Relaxed structures: Co2Ag3Al3

Hydrostatic pressure was applied to Co2Ag3Al3. The atoms and the lattice relaxed at each pressure.

Co2Ag3Al3 (P4/mmm), spin-polarized, relaxed in LDA (our DFT code):
{"group": "P4/mmm", "cell": {"a": 2.976, "c": 12.245}, "sites": [["Ag", "1b", 0, 0, 0.5], ["Ag", "2h", 0.5, 0.5, 0.13], ["Al", "1a", 0, 0, 0], ["Al", "2h", 0.5, 0.5, 0.3557], ["Co", "2g", 0, 0, 0.2682]]}

Co2Ag3Al3 (P4/mmm), spin-polarized, relaxed in r2SCAN+rVV10 (our DFT code) (doubtful):
{"group": "P4/mmm", "cell": {"a": 3.019, "c": 12.535}, "sites": [["Ag", "1b", 0, 0, 0.5], ["Ag", "2h", 0.5, 0.5, 0.1317], ["Al", "1a", 0, 0, 0], ["Al", "2h", 0.5, 0.5, 0.3565], ["Co", "2g", 0, 0, 0.2664]]}

Co2Ag3Al3 (P4/mmm), at 2.5 GPa, spin-polarized, relaxed in PBEsol (VASP):
{"group": "P4/mmm", "cell": {"a": 3.001, "c": 12.227}, "sites": [["Ag", "1b", 0, 0, 0.5], ["Ag", "2h", 0.5, 0.5, 0.1298], ["Al", "1a", 0, 0, 0], ["Al", "2h", 0.5, 0.5, 0.356], ["Co", "2g", 0, 0, 0.2676]]}

Co2Ag3Al3 (P4/mmm), at 2.5 GPa, spin-polarized, relaxed in LDA (our DFT code):
{"group": "P4/mmm", "cell": {"a": 2.961, "c": 12.173}, "sites": [["Ag", "1b", 0, 0, 0.5], ["Ag", "2h", 0.5, 0.5, 0.1298], ["Al", "1a", 0, 0, 0], ["Al", "2h", 0.5, 0.5, 0.3562], ["Co", "2g", 0, 0, 0.2679]]}

Co2Ag3Al3 (P4/mmm), at 2.5 GPa, spin-polarized, relaxed in r2SCAN+rVV10 (our DFT code) (doubtful):
{"group": "P4/mmm", "cell": {"a": 3.001, "c": 12.442}, "sites": [["Ag", "1b", 0, 0, 0.5], ["Ag", "2h", 0.5, 0.5, 0.1315], ["Al", "1a", 0, 0, 0], ["Al", "2h", 0.5, 0.5, 0.3569], ["Co", "2g", 0, 0, 0.2663]]}

Co2Ag3Al3 (P4/mmm), at 5 GPa, spin-polarized, relaxed in PBEsol (VASP):
{"group": "P4/mmm", "cell": {"a": 2.985, "c": 12.155}, "sites": [["Ag", "1b", 0, 0, 0.5], ["Ag", "2h", 0.5, 0.5, 0.1296], ["Al", "1a", 0, 0, 0], ["Al", "2h", 0.5, 0.5, 0.3564], ["Co", "2g", 0, 0, 0.2673]]}

Co2Ag3Al3 (P4/mmm), at 5 GPa, spin-polarized, relaxed in LDA (our DFT code):
{"group": "P4/mmm", "cell": {"a": 2.947, "c": 12.107}, "sites": [["Ag", "1b", 0, 0, 0.5], ["Ag", "2h", 0.5, 0.5, 0.1296], ["Al", "1a", 0, 0, 0], ["Al", "2h", 0.5, 0.5, 0.3566], ["Co", "2g", 0, 0, 0.2677]]}

Co2Ag3Al3 (P4/mmm), at 5 GPa, spin-polarized, relaxed in r2SCAN+rVV10 (our DFT code) (doubtful):
{"group": "P4/mmm", "cell": {"a": 2.985, "c": 12.353}, "sites": [["Ag", "1b", 0, 0, 0.5], ["Ag", "2h", 0.5, 0.5, 0.1313], ["Al", "1a", 0, 0, 0], ["Al", "2h", 0.5, 0.5, 0.3572], ["Co", "2g", 0, 0, 0.2663]]}

Co2Ag3Al3 (P4/mmm), at 7.5 GPa, spin-polarized, relaxed in PBEsol (VASP):
{"group": "P4/mmm", "cell": {"a": 2.971, "c": 12.089}, "sites": [["Ag", "1b", 0, 0, 0.5], ["Ag", "2h", 0.5, 0.5, 0.1294], ["Al", "1a", 0, 0, 0], ["Al", "2h", 0.5, 0.5, 0.3568], ["Co", "2g", 0, 0, 0.2671]]}

Co2Ag3Al3 (P4/mmm), at 7.5 GPa, spin-polarized, relaxed in LDA (our DFT code):
{"group": "P4/mmm", "cell": {"a": 2.934, "c": 12.044}, "sites": [["Ag", "1b", 0, 0, 0.5], ["Ag", "2h", 0.5, 0.5, 0.1294], ["Al", "1a", 0, 0, 0], ["Al", "2h", 0.5, 0.5, 0.3569], ["Co", "2g", 0, 0, 0.2675]]}

Co2Ag3Al3 (P4/mmm), at 7.5 GPa, spin-polarized, relaxed in r2SCAN+rVV10 (our DFT code) (doubtful):
{"group": "P4/mmm", "cell": {"a": 2.973, "c": 12.259}, "sites": [["Ag", "1b", 0, 0, 0.5], ["Ag", "2h", 0.5, 0.5, 0.131], ["Al", "1a", 0, 0, 0], ["Al", "2h", 0.5, 0.5, 0.3575], ["Co", "2g", 0, 0, 0.2662]]}

Co2Ag3Al3 (P4/mmm), at 10 GPa, spin-polarized, relaxed in PBEsol (VASP):
{"group": "P4/mmm", "cell": {"a": 2.957, "c": 12.03}, "sites": [["Ag", "1b", 0, 0, 0.5], ["Ag", "2h", 0.5, 0.5, 0.1293], ["Al", "1a", 0, 0, 0], ["Al", "2h", 0.5, 0.5, 0.3571], ["Co", "2g", 0, 0, 0.2668]]}

Co2Ag3Al3 (P4/mmm), at 10 GPa, spin-polarized, relaxed in LDA (our DFT code):
{"group": "P4/mmm", "cell": {"a": 2.922, "c": 11.985}, "sites": [["Ag", "1b", 0, 0, 0.5], ["Ag", "2h", 0.5, 0.5, 0.1293], ["Al", "1a", 0, 0, 0], ["Al", "2h", 0.5, 0.5, 0.3572], ["Co", "2g", 0, 0, 0.2674]]}

Co2Ag3Al3 (P4/mmm), at 10 GPa, spin-polarized, relaxed in r2SCAN+rVV10 (our DFT code) (doubtful):
{"group": "P4/mmm", "cell": {"a": 2.962, "c": 12.157}, "sites": [["Ag", "1b", 0, 0, 0.5], ["Ag", "2h", 0.5, 0.5, 0.1307], ["Al", "1a", 0, 0, 0], ["Al", "2h", 0.5, 0.5, 0.3577], ["Co", "2g", 0, 0, 0.2661]]}
